Relaxed structures from a DFT study of H on O's site in ZrSiO4 (I41/amd)

They can include metastable forms and reference structures, such as a clean host or a free molecule. Learned potentials proposed many of the starting structures, and made any amorphous part.

A periodic cell (HO167Si42Zr42, charge -1), relaxed in r2SCAN:
252
Lattice="-13.2452 0 5.988 -6.6226 -13.2452 0 3.3113 3.3113 14.9701" pbc="T T T"
O -4.529 -8.297 0.317
Si -3.314 -4.961 0.749
O -6.622 -10.563 1.157
O -9.936 -12.797 1.837
O -3.312 -6.185 1.818
O -3.326 -3.746 1.823
Si -6.747 -11.895 2.196
Si -6.623 -4.999 2.24
Zr -3.306 -1.649 2.247
O -7.837 -8.325 2.664
O -5.404 -8.316 2.657
O -5.41 -1.66 2.662
O -1.258 -1.717 2.725
O -12.022 -11.577 3.318
O -7.844 -4.978 3.313
O -5.403 -4.983 3.315
O -7.874 -11.521 3.386
Si -6.618 -8.298 3.737
Zr -9.937 -4.962 3.739
Zr -3.306 -4.959 3.738
Si -6.625 -1.653 3.739
Zr -9.923 -11.583 3.758
O -9.919 -2.867 4.149
O -9.952 -9.488 4.171
O -9.922 -7.053 4.164
O -3.313 -7.057 4.162
O -3.338 -2.88 4.178
O -3.324 -0.434 4.179
O -13.24 -9.473 4.815
O -6.598 -9.494 4.829
O -6.624 -7.064 4.797
O -13.243 -7.029 4.822
O -6.621 -2.875 4.81
O -6.616 -0.431 4.81
O -0.045 -0.441 4.842
Zr -13.229 -11.572 5.233
Zr -6.642 -11.586 5.213
Si -9.935 -8.269 5.24
Zr -6.619 -4.969 5.23
Si -9.932 -1.661 5.239
Si -3.319 -1.656 5.243
Zr -13.242 -4.892 5.266
O -17.686 -11.439 5.585
O -15.29 -11.578 5.663
O -11.156 -11.581 5.675
O -8.72 -11.585 5.697
O -11.139 -4.962 5.657
O -8.706 -4.959 5.664
O -4.53 -4.97 5.663
O -2.089 -4.963 5.663
O -15.337 -8.267 6.312
O -11.151 -8.26 6.317
O -8.714 -8.277 6.311
O -4.528 -8.268 6.312
O -11.129 -1.724 6.32
O -8.698 -1.655 6.299
O -4.534 -1.651 6.321
O -2.1 -1.666 6.318
H -18.95 -12.93 6.583
Si -16.526 -11.557 6.713
Zr -6.621 -8.28 6.732
Zr -13.243 -8.242 6.733
Si -9.927 -4.96 6.736
Si -3.31 -4.964 6.734
Zr -6.622 -1.646 6.734
Si -9.944 -11.585 6.753
Zr -13.231 -1.385 6.803
O -6.634 -10.359 7.164
O -13.243 -10.35 7.164
O -6.621 -6.183 7.155
O -13.246 -6.148 7.168
O -13.223 -3.684 7.155
O -6.617 -3.743 7.158
O -6.616 0.448 7.161
O -0.01 0.438 7.167
O -16.542 -10.362 7.811
O -9.951 -10.364 7.823
O -9.931 -6.181 7.809
O -3.306 -6.185 7.805
O -9.917 -3.747 7.817
O -3.314 -3.747 7.809
O -9.937 0.446 7.761
O -3.329 0.439 7.824
Si -13.261 -11.575 8.232
Si -6.638 -11.583 8.229
Zr -16.555 -8.274 8.232
Zr -9.933 -8.272 8.237
Zr -3.311 -8.276 8.227
Si -6.62 -4.963 8.229
Si -13.241 -4.901 8.218
Zr -3.315 -1.655 8.238
Zr -9.938 -1.65 8.213
O -14.465 -8.263 8.658
O -12.024 -8.26 8.658
O -7.843 -8.27 8.657
O -5.404 -8.269 8.656
O -7.846 -1.65 8.652
O -5.406 -1.654 8.662
O -1.224 -1.652 8.662
O -12.035 -1.555 8.671
O -18.7 -11.704 9.268
O -14.485 -11.587 9.299
O -12.042 -11.58 9.311
O -7.839 -4.964 9.304
O -5.4 -4.966 9.304
O -14.459 -4.938 9.305
O -12.025 -4.943 9.307
O -1.234 1.661 9.306
O 1.206 1.663 9.297
Zr -16.622 -11.593 9.703
Zr -9.948 -11.587 9.741
Si -13.244 -8.266 9.728
Si -6.623 -8.272 9.729
Zr -9.936 -4.959 9.729
Zr -3.308 -4.97 9.729
Si -6.629 -1.652 9.728
Si -13.261 -1.644 9.742
Si -0.003 -1.648 9.733
O -3.298 -7.057 10.144
O -9.948 -2.866 10.148
O -9.921 -0.429 10.141
O -16.57 -9.498 10.151
O -9.935 -9.493 10.161
O -9.929 -7.053 10.157
O -3.312 -2.878 10.157
O -3.318 -0.438 10.162
O -13.246 -9.488 10.799
O -6.627 -9.494 10.797
O -6.626 -7.052 10.799
O -13.242 -7.049 10.803
O -13.208 -2.868 10.809
O -6.628 -2.873 10.8
O -6.628 -0.435 10.802
O -0.011 -0.429 10.804
Zr -13.272 -11.585 11.219
Si -16.558 -8.278 11.222
Si -9.928 -8.273 11.231
Si -3.309 -8.276 11.22
Zr -13.242 -4.955 11.222
Zr -6.62 -4.968 11.226
Si -3.312 -1.659 11.232
Si -9.937 -1.644 11.218
Zr -0.011 1.662 11.225
O -17.793 -11.584 11.637
O -15.353 -11.585 11.642
O 2.075 1.646 11.617
O -11.151 -4.966 11.653
O -8.712 -4.956 11.651
O -4.526 -4.978 11.655
O -2.088 -4.974 11.655
O -2.106 1.648 11.655
O -4.546 1.653 11.656
O -15.335 -8.276 12.292
O -11.15 -8.274 12.3
O -8.709 -8.275 12.304
O -4.533 -8.259 12.277
O -8.717 -1.654 12.293
O -4.534 -1.667 12.301
O -2.093 -1.661 12.304
O -11.153 -1.637 12.296
Si -16.572 -11.584 12.711
Zr -13.242 -8.274 12.722
Zr -6.602 -8.279 12.729
Si -9.932 -4.963 12.724
Si -3.307 -4.979 12.731
Zr -6.626 -1.652 12.724
Zr -13.249 -1.644 12.728
Zr 0.007 -1.642 12.73
Si -3.325 1.647 12.729
O -13.255 -10.367 13.147
O -6.636 -10.369 13.138
O -13.243 -6.183 13.15
O -6.626 -6.182 13.146
O -13.245 -3.741 13.149
O -6.635 0.438 13.148
O -6.616 -3.746 13.15
O 0.011 0.447 13.161
O -16.569 -10.365 13.785
O -9.943 -10.376 13.799
O -9.928 -6.181 13.797
O -3.299 -6.198 13.807
O -3.312 -3.766 13.807
O -9.934 -3.741 13.795
O -9.946 0.443 13.787
O -3.323 0.425 13.8
Zr -9.922 -8.279 14.22
Zr -3.247 -8.31 14.223
Si -13.243 -4.962 14.219
Si -6.618 -4.967 14.222
Zr -3.312 -1.682 14.227
Zr -9.937 -1.646 14.219
Si -6.631 1.658 14.221
Si 0.008 1.673 14.232
O -14.46 -8.277 14.64
O -12.02 -8.277 14.64
O -5.399 -8.296 14.629
O -7.845 -1.655 14.642
O -5.407 -1.657 14.644
O -1.224 -1.655 14.649
O -12.028 -1.649 14.649
O -7.835 -8.279 14.651
O -14.462 -4.96 15.293
O -12.022 -4.96 15.291
O -7.838 -4.958 15.293
O -5.397 -4.984 15.293
O -7.852 1.66 15.294
O -5.41 1.655 15.292
O -1.228 1.655 15.289
O 1.21 1.719 15.32
Si -13.239 -8.276 15.712
Si -6.605 -8.278 15.718
Zr -3.309 -5.057 15.731
Zr -9.931 -4.958 15.721
Si -6.626 -1.655 15.716
Zr -3.313 1.645 15.72
Zr -9.95 1.662 15.711
O -16.559 -9.492 16.129
O -9.928 -9.497 16.14
O -9.927 -7.054 16.139
O -9.931 -2.865 16.141
O -3.312 -2.916 16.146
O -3.315 -0.463 16.14
O -9.93 -0.43 16.138
O -13.236 -9.495 16.785
O -13.237 -7.052 16.779
O -6.622 -7.051 16.784
O -13.246 -2.868 16.791
O -6.619 -2.877 16.786
O -6.629 -0.433 16.784
Si -9.923 -8.275 17.21
Zr -13.237 -4.955 17.213
Zr -6.621 -4.973 17.217
Si -9.934 -1.646 17.218
Zr -6.638 1.662 17.215
O -11.144 -4.942 17.637
O -8.712 -4.947 17.64
O -8.734 1.689 17.647
O -4.536 1.659 17.637
O -15.324 -8.286 18.268
O -11.144 -8.271 18.279
O -11.159 -1.647 18.282
O -8.709 -1.644 18.283
Zr -13.222 -8.259 18.7
Si -9.93 -4.935 18.719
Si -9.974 1.651 18.705
O -13.203 -6.156 19.106
O -13.253 -3.731 19.141
O -6.636 2.884 19.148
O -10.067 2.896 19.744
O -9.957 0.439 19.755
Si -13.241 -4.958 20.204
O -12.031 -1.646 20.635

A periodic cell (HO167Si42Zr42, charge -3), relaxed in r2SCAN:
252
Lattice="-13.2452 0 5.988 -6.6226 -13.2452 0 3.3113 3.3113 14.9701" pbc="T T T"
O -4.531 -8.308 0.319
Si -3.316 -4.975 0.747
O -6.591 -10.52 1.214
O -9.962 -12.798 1.825
O -3.313 -6.197 1.818
O -3.324 -3.76 1.822
Si -6.688 -11.999 2.135
Si -6.626 -5.021 2.235
Zr -3.283 -1.654 2.232
O -7.844 -8.328 2.675
O -5.397 -8.314 2.676
O -5.404 -1.673 2.656
O -1.274 -1.715 2.763
O -12.021 -11.589 3.313
O -7.843 -4.988 3.314
O -5.407 -4.997 3.313
O -7.855 -11.572 3.361
Zr -9.886 -11.598 3.741
Si -6.62 -8.304 3.74
Zr -9.946 -4.97 3.741
Zr -3.307 -4.968 3.734
Si -6.615 -1.668 3.736
O -9.947 -9.499 4.169
O -9.918 -7.067 4.163
O -3.311 -7.062 4.167
O -9.958 -2.876 4.168
O -3.346 -2.898 4.186
O -3.335 -0.444 4.179
O -13.243 -9.491 4.805
O -6.613 -9.49 4.841
O -13.243 -7.052 4.83
O -6.625 -7.068 4.8
O -6.61 -2.889 4.807
O -6.61 -0.447 4.807
O -0.014 -0.457 4.86
Zr -13.225 -11.587 5.226
Zr -6.626 -11.597 5.175
Si -9.935 -8.282 5.238
Zr -6.622 -4.977 5.227
Si -9.952 -1.65 5.248
Si -3.324 -1.667 5.24
Zr -13.245 -4.894 5.278
O -17.673 -11.462 5.568
O -15.279 -11.595 5.673
O -11.15 -11.591 5.673
O -8.711 -11.593 5.69
O -11.131 -4.991 5.653
O -8.701 -4.972 5.665
O -4.533 -4.984 5.665
O -2.092 -4.976 5.667
O -15.341 -8.278 6.307
O -11.15 -8.279 6.316
O -8.716 -8.284 6.311
O -4.527 -8.278 6.313
O -8.695 -1.676 6.284
O -4.537 -1.664 6.323
O -2.106 -1.67 6.318
O -11.132 -1.62 6.344
Si -16.528 -11.571 6.713
Si -9.935 -11.595 6.744
Zr -13.249 -8.258 6.73
Zr -6.623 -8.293 6.73
Si -9.925 -4.973 6.733
Si -3.314 -4.976 6.735
Zr -6.634 -1.656 6.733
H -18.839 -12.689 6.917
Zr -13.246 -1.027 6.917
O -13.255 -3.756 7.114
O -13.234 -10.364 7.16
O -6.627 -10.364 7.17
O -13.243 -6.213 7.207
O -6.622 -6.195 7.155
O -6.615 -3.755 7.158
O -6.607 0.432 7.164
O -0.004 0.425 7.172
O -16.544 -10.365 7.805
O -9.937 -10.375 7.819
O -9.931 -6.195 7.807
O -3.31 -6.195 7.807
O -9.912 -3.762 7.812
O -3.315 -3.759 7.81
O -9.899 0.449 7.787
O -3.319 0.429 7.817
Si -13.253 -11.586 8.229
Zr -16.56 -8.291 8.23
Zr -9.939 -8.283 8.231
Zr -3.313 -8.289 8.236
Si -6.622 -4.975 8.227
Si -13.248 -4.925 8.211
Zr -9.963 -1.655 8.216
Zr -3.316 -1.665 8.231
Si -0.007 1.652 8.225
O -7.84 -1.667 8.646
O -14.47 -8.289 8.661
O -12.021 -8.288 8.666
O -7.848 -8.277 8.654
O -5.407 -8.277 8.652
O -5.401 -1.668 8.665
O -1.227 -1.657 8.66
O -11.96 -1.701 8.761
O -18.675 -11.641 9.32
O -14.466 -11.585 9.306
O -12.029 -11.591 9.305
O -14.463 -4.955 9.311
O -7.839 -4.978 9.302
O -5.402 -4.974 9.3
O -12.03 -4.949 9.308
O -1.225 1.649 9.305
O 1.215 1.651 9.297
Zr -16.634 -11.603 9.709
Si -13.248 -8.278 9.727
Si -6.627 -8.282 9.724
Zr -9.943 -4.96 9.722
Zr -3.311 -4.985 9.737
Si -6.631 -1.664 9.725
Si -0.006 -1.658 9.73
Si -13.244 -1.648 9.739
Zr -3.315 1.646 9.735
O -3.314 -7.069 10.144
O -16.56 -9.503 10.156
O -9.93 -9.505 10.158
O -9.934 -7.063 10.152
O -9.9 -2.894 10.174
O -3.308 -2.889 10.156
O -9.905 -0.439 10.162
O -3.315 -0.449 10.156
O -13.244 -9.496 10.804
O -6.638 -9.507 10.784
O -13.248 -7.06 10.8
O -6.629 -7.059 10.789
O -13.244 -2.875 10.828
O -6.629 -2.883 10.8
O -6.625 -0.445 10.799
O -0.003 -0.438 10.802
Zr -13.267 -11.593 11.211
Si -16.556 -8.284 11.224
Si -9.931 -8.282 11.225
Si -3.304 -8.294 11.225
Zr -13.248 -4.953 11.213
Zr -6.626 -4.974 11.225
Si -9.924 -1.66 11.226
Si -3.308 -1.669 11.23
Zr 0.009 1.657 11.23
O -8.717 -4.977 11.648
O -4.534 -4.983 11.65
O -4.538 1.641 11.648
O 2.092 1.686 11.623
O -17.783 -11.597 11.662
O -15.336 -11.595 11.656
O -11.157 -4.978 11.651
O -2.098 -4.995 11.653
O -2.099 1.634 11.653
O -15.336 -8.284 12.297
O -11.156 -8.283 12.29
O -8.717 -8.281 12.299
O -4.544 -8.295 12.258
O -11.143 -1.661 12.302
O -8.708 -1.659 12.308
O -4.535 -1.672 12.292
O -2.088 -1.66 12.297
Zr -13.245 -8.28 12.718
Zr -6.606 -8.277 12.724
Si -9.936 -4.976 12.72
Si -3.317 -4.986 12.735
Zr -13.248 -1.65 12.718
Zr -6.62 -1.658 12.723
Zr 0.013 -1.654 12.729
Si -9.935 1.647 12.719
Si -3.32 1.632 12.726
O -13.242 -10.373 13.145
O -6.643 -10.372 13.134
O -13.247 -6.191 13.147
O -6.652 -6.173 13.127
O -6.624 0.43 13.142
O -13.249 -3.751 13.155
O -6.617 -3.745 13.153
O 0.033 0.442 13.159
O -16.558 -10.376 13.789
O -9.948 -10.386 13.79
O -9.94 -6.195 13.793
O -3.334 -6.187 13.818
O -9.934 -3.754 13.788
O -3.31 -3.752 13.781
O -9.933 0.43 13.799
O -3.327 0.411 13.795
Zr -9.93 -8.294 14.219
Si -13.247 -4.972 14.22
Si -6.625 -4.972 14.219
Zr -9.935 -1.66 14.223
Zr -3.308 -1.702 14.232
Si -6.62 1.65 14.215
Si 0.011 1.672 14.233
Zr -3.309 -8.353 14.283
O -14.462 -8.282 14.639
O -12.025 -8.28 14.629
O -5.475 -8.216 14.578
O -12.028 -1.66 14.649
O -7.842 -1.659 14.648
O -5.407 -1.658 14.639
O -1.227 -1.658 14.649
O -7.874 -8.287 14.66
O -14.469 -4.977 15.29
O -12.026 -4.969 15.289
O -7.849 -4.967 15.287
O -5.41 -4.993 15.294
O -7.842 1.649 15.279
O -5.403 1.639 15.288
O -1.245 1.632 15.269
O 1.189 1.745 15.33
Si -13.238 -8.283 15.708
Si -6.628 -8.275 15.712
Zr -3.316 -5.136 15.737
Zr -9.934 -4.973 15.716
Si -6.62 -1.663 15.718
Zr -3.307 1.627 15.719
Zr -9.937 1.655 15.722
O -16.562 -9.497 16.111
O -9.942 -9.511 16.139
O -9.94 -7.065 16.14
O -9.933 -2.882 16.119
O -3.315 -2.934 16.142
O -3.318 -0.476 16.143
O -9.936 -0.447 16.151
O -13.218 -9.511 16.764
O -13.228 -7.056 16.768
O -6.631 -7.052 16.784
O -13.264 -2.884 16.78
O -6.605 -2.889 16.779
O -6.621 -0.442 16.788
Si -9.924 -8.288 17.212
Zr -13.245 -4.967 17.216
Zr -6.62 -4.98 17.215
Si -9.934 -1.678 17.219
Zr -6.632 1.656 17.218
O -8.715 -4.958 17.637
O -11.146 -4.947 17.633
O -4.53 1.635 17.639
O -8.716 1.68 17.606
O -15.294 -8.308 18.22
O -11.144 -8.284 18.28
O -11.178 -1.724 18.252
O -8.691 -1.724 18.252
Zr -13.242 -8.272 18.7
Si -9.932 -4.946 18.718
Si -9.932 1.626 18.705
O -13.2 -6.163 19.102
O -13.27 -3.745 19.136
O -6.615 2.872 19.127
O -9.935 0.305 19.577
O -9.928 2.86 19.742
Si -13.248 -4.97 20.203
O -12.045 -1.681 20.622

A periodic cell (HO167Si42Zr42, charge -2, atomic moments summing to 0.6 μB), relaxed in r2SCAN:
252
Lattice="-13.2452 0 5.988 -6.6226 -13.2452 0 3.3113 3.3113 14.9701" pbc="T T T"
O -4.531 -8.308 0.318
Si -3.315 -4.97 0.748
O -6.624 -10.559 1.183
O -9.943 -12.798 1.832
O -3.314 -6.192 1.82
O -3.32 -3.754 1.823
Si -6.702 -11.939 2.186
Si -6.625 -5.015 2.238
Zr -3.294 -1.654 2.241
O -7.838 -8.334 2.668
O -5.401 -8.325 2.663
O -5.406 -1.67 2.66
O -1.263 -1.692 2.758
O -12.019 -11.587 3.315
O -7.843 -4.986 3.316
O -5.405 -4.993 3.314
O -7.858 -11.558 3.379
Si -6.617 -8.307 3.739
Zr -9.945 -4.969 3.742
Zr -3.305 -4.966 3.738
Si -6.619 -1.664 3.739
Zr -9.906 -11.594 3.752
O -9.946 -9.498 4.171
O -9.914 -7.065 4.163
O -3.312 -7.064 4.165
O -9.951 -2.871 4.164
O -3.338 -2.89 4.183
O -3.335 -0.44 4.182
O -13.241 -9.488 4.809
O -6.603 -9.498 4.836
O -6.622 -7.071 4.797
O -13.242 -7.049 4.831
O -6.615 -2.885 4.81
O -6.613 -0.443 4.81
O -0.024 -0.453 4.861
Zr -13.225 -11.583 5.231
Zr -6.631 -11.596 5.205
Si -9.932 -8.279 5.24
Zr -6.621 -4.976 5.229
Si -9.953 -1.652 5.247
Si -3.322 -1.663 5.244
Zr -13.244 -4.894 5.275
O -17.674 -11.435 5.574
O -15.282 -11.592 5.669
O -11.151 -11.588 5.675
O -8.713 -11.593 5.695
O -11.133 -4.984 5.655
O -8.702 -4.968 5.666
O -4.532 -4.979 5.664
O -2.091 -4.974 5.667
O -15.34 -8.274 6.311
O -11.147 -8.274 6.317
O -8.712 -8.285 6.312
O -4.526 -8.277 6.312
O -8.704 -1.669 6.292
O -4.536 -1.663 6.324
O -2.103 -1.669 6.321
O -11.14 -1.645 6.34
H -18.909 -12.753 6.717
Si -16.525 -11.562 6.713
Zr -6.62 -8.289 6.732
Zr -13.245 -8.25 6.733
Si -9.926 -4.969 6.735
Si -3.312 -4.974 6.735
Zr -6.632 -1.655 6.734
Si -9.938 -11.593 6.751
Zr -13.245 -1.123 6.891
O -13.251 -3.722 7.128
O -13.236 -10.36 7.162
O -6.628 -10.365 7.168
O -13.244 -6.188 7.197
O -6.62 -6.192 7.155
O -6.616 -3.752 7.159
O -6.609 0.436 7.163
O -0.006 0.429 7.173
O -16.538 -10.364 7.811
O -9.941 -10.373 7.822
O -9.929 -6.189 7.809
O -3.309 -6.193 7.807
O -9.918 -3.755 7.813
O -3.313 -3.756 7.81
O -9.925 0.45 7.776
O -3.323 0.431 7.822
Si -13.253 -11.584 8.23
Zr -16.553 -8.284 8.232
Zr -9.935 -8.281 8.235
Zr -3.31 -8.287 8.231
Si -6.621 -4.972 8.228
Si -13.247 -4.909 8.212
Zr -9.953 -1.654 8.216
Zr -3.317 -1.664 8.236
Si -0.009 1.655 8.23
O -7.844 -1.66 8.649
O -14.466 -8.281 8.661
O -12.019 -8.28 8.664
O -7.845 -8.277 8.655
O -5.404 -8.277 8.654
O -5.404 -1.665 8.665
O -1.226 -1.656 8.662
O -11.992 -1.632 8.741
O -18.679 -11.673 9.299
O -14.472 -11.591 9.302
O -12.033 -11.589 9.309
O -7.839 -4.974 9.303
O -5.401 -4.973 9.303
O -14.461 -4.947 9.312
O -12.029 -4.942 9.308
O -1.228 1.653 9.307
O 1.214 1.654 9.297
Zr -16.615 -11.601 9.709
Si -13.244 -8.278 9.727
Si -6.624 -8.281 9.726
Zr -9.942 -4.962 9.725
Zr -3.309 -4.98 9.734
Si -6.632 -1.662 9.727
Si -0.005 -1.656 9.733
Zr -3.317 1.648 9.739
Si -13.251 -1.658 9.757
O -3.306 -7.066 10.143
O -16.563 -9.504 10.155
O -9.93 -9.503 10.16
O -9.931 -7.061 10.155
O -9.921 -2.883 10.163
O -3.309 -2.887 10.158
O -9.906 -0.436 10.154
O -3.315 -0.448 10.16
O -13.243 -9.497 10.801
O -6.632 -9.503 10.791
O -13.243 -7.061 10.802
O -6.625 -7.058 10.793
O -13.234 -2.881 10.831
O -6.629 -2.882 10.8
O -6.625 -0.444 10.801
O -0.006 -0.436 10.804
Si -16.555 -8.284 11.224
Si -9.928 -8.28 11.228
Si -3.304 -8.29 11.219
Zr -13.245 -4.964 11.218
Zr -6.624 -4.974 11.225
Si -9.928 -1.655 11.224
Si -3.308 -1.668 11.232
Zr -6.641 1.652 11.215
Zr 0.004 1.656 11.228
O -17.784 -11.595 11.65
O -15.34 -11.594 11.65
O -8.714 -4.971 11.65
O 2.088 1.673 11.614
O -11.154 -4.977 11.652
O -4.53 -4.986 11.653
O -2.093 -4.99 11.656
O -4.538 1.643 11.652
O -2.099 1.637 11.656
O -15.333 -8.283 12.294
O -11.152 -8.282 12.294
O -8.712 -8.281 12.302
O -4.537 -8.285 12.266
O -11.148 -1.653 12.3
O -8.71 -1.661 12.303
O -4.533 -1.675 12.297
O -2.089 -1.664 12.303
Zr -13.241 -8.282 12.719
Zr -6.605 -8.282 12.725
Si -9.934 -4.974 12.722
Si -3.312 -4.989 12.735
Zr -13.248 -1.652 12.73
Zr -6.621 -1.659 12.724
Zr 0.014 -1.652 12.73
Si -9.939 1.649 12.715
Si -3.318 1.636 12.729
O -13.243 -10.375 13.144
O -6.638 -10.373 13.136
O -13.244 -6.193 13.15
O -6.638 -6.182 13.138
O -6.624 0.43 13.143
O -13.247 -3.751 13.156
O -6.616 -3.749 13.151
O 0.032 0.443 13.163
O -16.561 -10.374 13.785
O -9.942 -10.384 13.795
O -9.934 -6.193 13.795
O -3.318 -6.199 13.815
O -9.934 -3.752 13.79
O -3.312 -3.767 13.798
O -9.936 0.431 13.792
O -3.322 0.415 13.798
Zr -9.926 -8.29 14.219
Zr -3.275 -8.337 14.241
Si -13.245 -4.973 14.221
Si -6.62 -4.973 14.221
Zr -9.935 -1.659 14.223
Zr -3.308 -1.694 14.229
Si -6.62 1.65 14.216
Si 0.016 1.672 14.235
O -14.46 -8.283 14.639
O -12.022 -8.282 14.634
O -5.439 -8.263 14.602
O -7.84 -1.66 14.645
O -5.405 -1.661 14.641
O -7.856 -8.285 14.655
O -12.028 -1.657 14.651
O -1.227 -1.658 14.651
O -14.466 -4.975 15.293
O -12.023 -4.97 15.291
O -7.842 -4.967 15.29
O -5.401 -4.992 15.294
O -7.843 1.65 15.281
O -5.402 1.643 15.29
O -1.232 1.639 15.28
O 1.204 1.744 15.33
Si -13.238 -8.283 15.71
Si -6.619 -8.277 15.714
Zr -3.312 -5.096 15.732
Zr -9.931 -4.97 15.717
Si -6.62 -1.662 15.718
Zr -3.308 1.631 15.719
Zr -9.938 1.653 15.714
O -16.558 -9.497 16.115
O -9.933 -9.508 16.139
O -9.933 -7.064 16.139
O -9.931 -2.88 16.123
O -3.313 -2.931 16.145
O -3.317 -0.475 16.141
O -9.933 -0.445 16.146
O -13.225 -9.506 16.773
O -13.232 -7.057 16.773
O -6.625 -7.054 16.785
O -13.26 -2.881 16.785
O -6.606 -2.888 16.781
O -6.622 -0.441 16.788
Si -9.922 -8.286 17.211
Zr -13.24 -4.964 17.215
Zr -6.62 -4.978 17.217
Si -9.933 -1.673 17.219
Zr -6.633 1.656 17.216
O -8.712 -4.957 17.639
O -11.143 -4.947 17.634
O -4.531 1.643 17.639
O -8.719 1.68 17.609
O -15.309 -8.3 18.243
O -11.142 -8.282 18.28
O -11.172 -1.709 18.259
O -8.694 -1.709 18.26
Zr -13.231 -8.267 18.698
Si -9.93 -4.944 18.719
Si -9.942 1.623 18.695
O -13.195 -6.161 19.103
O -13.265 -3.742 19.138
O -6.627 2.878 19.136
O -9.938 0.329 19.611
O -9.966 2.861 19.733
Si -13.244 -4.967 20.203
O -12.041 -1.673 20.626
